Relaxed structures: AuAlS2

Films of AuAlS2 with (001) faces were cut to different thicknesses. Each has the bulk's composition, and bare surfaces. Indices refer to the conventional cell of the ordered crystal (C2/c). The in-plane lattice was held at the bulk's, and all atoms relaxed.

AuAlS2 (C2/c), relaxed in HSE06:
{"group": "C2/c", "cell": {"a": 14.492, "b": 3.554, "c": 6.174, "beta": 107.22}, "sites": [["Al", "4d", 0.25, 0.25, 0.5], ["Au", "4a", 0, 0, 0], ["S", "8f", 0.1579, 0.2256, 0.1064]]}

AuAlS2 (C2/c), relaxed in PBEsol:
{"group": "C2/c", "cell": {"a": 14.421, "b": 3.531, "c": 6.106, "beta": 107.13}, "sites": [["Al", "4c", 0.25, 0.25, 0], ["Au", "4a", 0, 0, 0], ["S", "8f", 0.1567, 0.2297, 0.6055]]}

AuAlS2 (C2/c), relaxed in r2SCAN+SOC:
{"group": "C2/c", "cell": {"a": 14.492, "b": 3.556, "c": 6.147, "beta": 107.27}, "sites": [["Al", "4c", 0.25, 0.25, 0], ["Au", "4a", 0, 0, 0], ["S", "8f", 0.1573, 0.2264, 0.6055]]}

The (001) surface of AuAlS2 (C2/c), 5.8 Å film, relaxed in HSE06:
8
Lattice="3.5542 0 0 -1.7771 7.246 0 0 0 17.1492" pbc="T T F"
S 2.46 3.275 6.408
Au 1.916 5.431 7.042
Al 0.716 2.238 7.435
S 2.905 0.329 7.46
Al 2.493 0.491 9.714
S 1.127 2.4 9.69
Au 1.916 4.544 10.107
S -1.094 6.7 10.741

The (001) surface of AuAlS2 (C2/c), 5.8 Å film, relaxed in PBEsol:
8
Lattice="3.5308 0 0 -1.7654 7.2103 0 0 0 17.1492" pbc="T T F"
S 2.478 3.286 6.44
Au 1.883 5.396 7.139
S 2.836 0.33 7.431
Al 0.747 2.198 7.444
Al 2.513 0.518 9.705
S 1.07 2.386 9.718
Au 1.883 4.531 10.01
S -1.053 6.64 10.709

The (001) surface of AuAlS2 (C2/c), 5.8 Å film, relaxed in r2SCAN:
8
Lattice="3.5544 0 0 -1.7772 7.2555 0 0 0 17.1492" pbc="T T F"
S 2.466 3.283 6.417
Au 1.915 5.427 7.089
Al 0.719 2.233 7.432
S 2.897 0.324 7.458
Al 2.496 0.5 9.717
S 1.12 2.409 9.691
Au 1.915 4.561 10.06
S -1.088 6.705 10.732

The (001) surface of AuAlS2 (C2/c), 5.8 Å film, relaxed in r2SCAN+SOC:
8
Lattice="3.5557 0 0 -1.7779 7.2459 0 0 0 17.1492" pbc="T T F"
S 2.464 3.279 6.417
Au 1.918 5.415 7.103
Al 0.715 2.233 7.434
S 2.903 0.318 7.458
Al 2.493 0.496 9.715
S 1.125 2.412 9.691
Au 1.918 4.561 10.046
S -1.092 6.696 10.732

The (001) surface of AuAlS2 (C2/c), 8.8 Å film, relaxed in HSE06:
12
Lattice="3.5542 0 0 -1.7771 7.246 0 0 0 20.0673" pbc="T T F"
S 2.34 3.293 6.326
Au 1.783 5.438 7.077
Al 0.613 2.166 7.271
S 2.817 0.338 7.637
S 0.915 2.461 9.529
Al 2.666 0.913 10.034
Au 1.777 4.536 10.034
S -0.915 6.611 10.538
S 2.514 1.488 12.431
Al -0.613 6.906 12.796
Au 1.771 3.634 12.99
S 1.215 5.779 13.741

The (001) surface of AuAlS2 (C2/c), 8.8 Å film, relaxed in PBEsol:
12
Lattice="3.5308 0 0 -1.7654 7.2103 0 0 0 20.0673" pbc="T T F"
S 2.384 3.292 6.366
Au 1.768 5.379 7.188
Al 0.673 2.111 7.287
S 2.765 0.32 7.635
S 0.905 2.452 9.548
Al 2.648 0.908 10.034
Au 1.765 4.514 10.034
S -0.905 6.575 10.52
S 2.531 1.497 12.433
Al -0.673 6.916 12.78
Au 1.763 3.648 12.88
S 1.147 5.736 13.701

The (001) surface of AuAlS2 (C2/c), 8.8 Å film, relaxed in r2SCAN:
12
Lattice="3.5544 0 0 -1.7772 7.2555 0 0 0 20.0673" pbc="T T F"
S 2.35 3.295 6.336
Au 1.788 5.426 7.129
Al 0.62 2.158 7.271
S 2.816 0.326 7.634
S 0.911 2.465 9.529
Al 2.666 0.914 10.034
Au 1.777 4.542 10.034
S -0.911 6.618 10.539
S 2.515 1.502 12.434
Al -0.62 6.926 12.796
Au 1.767 3.658 12.939
S 1.204 5.789 13.731

The (001) surface of AuAlS2 (C2/c), 8.8 Å film, relaxed in r2SCAN+SOC:
12
Lattice="3.5557 0 0 -1.7779 7.2459 0 0 0 20.0673" pbc="T T F"
S 2.346 3.291 6.336
Au 1.79 5.411 7.147
Al 0.614 2.157 7.271
S 2.822 0.318 7.638
S 0.912 2.465 9.527
Al 2.667 0.913 10.034
Au 1.778 4.536 10.034
S -0.912 6.607 10.541
S 2.512 1.508 12.43
Al -0.614 6.915 12.796
Au 1.765 3.661 12.92
S 1.21 5.781 13.731

The (001) surface of AuAlS2 (C2/c), 11.7 Å film, relaxed in HSE06:
16
Lattice="3.5542 0 0 -1.7771 7.246 0 0 0 22.9853" pbc="T T F"
S 2.403 3.29 6.298
Au 1.861 5.43 7.068
Al 0.669 2.186 7.263
S 2.886 0.331 7.605
S 0.992 2.479 9.509
Al 2.7 0.859 9.958
Au 1.843 4.569 10.054
S -0.914 6.657 10.648
S 2.64 1.511 12.337
Au 1.843 3.6 12.932
Al 0.923 0.063 13.027
S 0.992 5.69 13.476
S 1.109 0.592 15.381
Al 0.669 5.982 15.722
Au 1.861 2.738 15.917
S -1.151 4.879 16.687

The (001) surface of AuAlS2 (C2/c), 11.7 Å film, relaxed in PBEsol:
16
Lattice="3.5308 0 0 -1.7654 7.2103 0 0 0 22.9853" pbc="T T F"
S 2.432 3.284 6.351
Au 1.838 5.363 7.208
Al 0.712 2.131 7.294
S 2.827 0.304 7.621
S 0.962 2.466 9.543
Al 2.672 0.855 9.972
Au 1.824 4.533 10.084
S -0.908 6.608 10.653
S 2.623 1.52 12.333
Au 1.824 3.596 12.901
Al 0.906 0.063 13.014
S 0.962 5.663 13.443
S 1.061 0.614 15.364
Al 0.712 5.997 15.691
Au 1.838 2.765 15.777
S -1.099 4.844 16.634

The (001) surface of AuAlS2 (C2/c), 11.7 Å film, relaxed in r2SCAN:
16
Lattice="3.5544 0 0 -1.7772 7.2555 0 0 0 22.9853" pbc="T T F"
S 2.41 3.292 6.313
Au 1.864 5.416 7.13
Al 0.672 2.179 7.267
S 2.884 0.317 7.608
S 0.984 2.48 9.513
Al 2.698 0.86 9.962
Au 1.842 4.567 10.065
S -0.913 6.66 10.647
S 2.641 1.52 12.338
Au 1.842 3.612 12.92
Al 0.921 0.064 13.023
S 0.984 5.699 13.473
S 1.107 0.607 15.378
Al 0.672 6 15.719
Au 1.864 2.763 15.856
S -1.145 4.887 16.672

The (001) surface of AuAlS2 (C2/c), 11.7 Å film, relaxed in r2SCAN+SOC:
16
Lattice="3.5557 0 0 -1.7779 7.2459 0 0 0 22.9853" pbc="T T F"
S 2.407 3.289 6.317
Au 1.868 5.402 7.151
Al 0.667 2.178 7.27
S 2.89 0.31 7.613
S 0.986 2.478 9.514
Al 2.699 0.857 9.963
Au 1.843 4.558 10.071
S -0.915 6.647 10.65
S 2.641 1.521 12.336
Au 1.843 3.61 12.914
Al 0.921 0.066 13.022
S 0.986 5.69 13.471
S 1.112 0.612 15.372
Al 0.667 5.991 15.715
Au 1.868 2.766 15.834
S -1.148 4.879 16.668

The (001) surface of AuAlS2 (C2/c), 14.6 Å film, relaxed in HSE06:
20
Lattice="3.5542 0 0 -1.7771 7.246 0 0 0 25.9034" pbc="T T F"
S 2.333 3.296 6.279
Au 1.796 5.435 7.057
Al 0.599 2.194 7.244
S 2.825 0.336 7.597
S 0.921 2.484 9.489
Al 2.643 0.88 9.952
Au 1.769 4.566 10.054
S -0.967 6.652 10.62
S 2.566 1.531 12.316
Al 0.889 0.01 12.952
Au 1.777 3.633 12.952
S 0.988 5.734 13.588
S 0.967 0.613 15.284
Au 1.785 2.699 15.85
Al 0.911 6.385 15.951
S -0.921 4.782 16.414
S 0.729 6.93 18.306
Al -0.599 5.071 18.66
Au 1.758 1.83 18.847
S 1.221 3.969 19.624

The (001) surface of AuAlS2 (C2/c), 14.6 Å film, relaxed in PBEsol:
20
Lattice="3.5308 0 0 -1.7654 7.2103 0 0 0 25.9034" pbc="T T F"
S 2.372 3.285 6.348
Au 1.783 5.362 7.214
Al 0.652 2.134 7.29
S 2.776 0.303 7.63
S 0.903 2.465 9.538
Al 2.624 0.87 9.981
Au 1.758 4.522 10.107
S -0.952 6.596 10.638
S 2.565 1.535 12.327
Al 0.883 0.01 12.952
Au 1.765 3.615 12.952
S 0.966 5.695 13.576
S 0.952 0.633 15.265
Au 1.773 2.707 15.796
Al 0.907 6.359 15.923
S -0.903 4.765 16.366
S 0.755 6.926 18.273
Al -0.652 5.096 18.613
Au 1.748 1.868 18.69
S 1.159 3.945 19.556

The (001) surface of AuAlS2 (C2/c), 14.6 Å film, relaxed in r2SCAN:
20
Lattice="3.5544 0 0 -1.7772 7.2555 0 0 0 25.9034" pbc="T T F"
S 2.34 3.296 6.299
Au 1.801 5.419 7.123
Al 0.602 2.185 7.252
S 2.825 0.32 7.604
S 0.916 2.483 9.498
Al 2.643 0.878 9.959
Au 1.769 4.562 10.073
S -0.964 6.652 10.623
S 2.57 1.536 12.321
Al 0.889 0.01 12.952
Au 1.777 3.637 12.952
S 0.984 5.739 13.583
S 0.964 0.623 15.28
Au 1.785 2.713 15.831
Al 0.911 6.397 15.944
S -0.916 4.792 16.405
S 0.729 6.955 18.299
Al -0.602 5.09 18.651
Au 1.753 1.856 18.78
S 1.214 3.979 19.605

The (001) surface of AuAlS2 (C2/c), 14.6 Å film, relaxed in r2SCAN+SOC:
20
Lattice="3.5557 0 0 -1.7779 7.2459 0 0 0 25.9034" pbc="T T F"
S 2.336 3.293 6.306
Au 1.802 5.405 7.147
Al 0.595 2.185 7.259
S 2.83 0.313 7.612
S 0.916 2.481 9.503
Al 2.643 0.875 9.963
Au 1.769 4.553 10.082
S -0.966 6.639 10.627
S 2.57 1.536 12.321
Al 0.889 0.01 12.952
Au 1.778 3.633 12.952
S 0.986 5.729 13.582
S 0.966 0.626 15.276
Au 1.787 2.712 15.822
Al 0.913 6.39 15.94
S -0.916 4.784 16.401
S 0.726 6.952 18.291
Al -0.595 5.08 18.644
Au 1.753 1.86 18.756
S 1.22 3.972 19.597
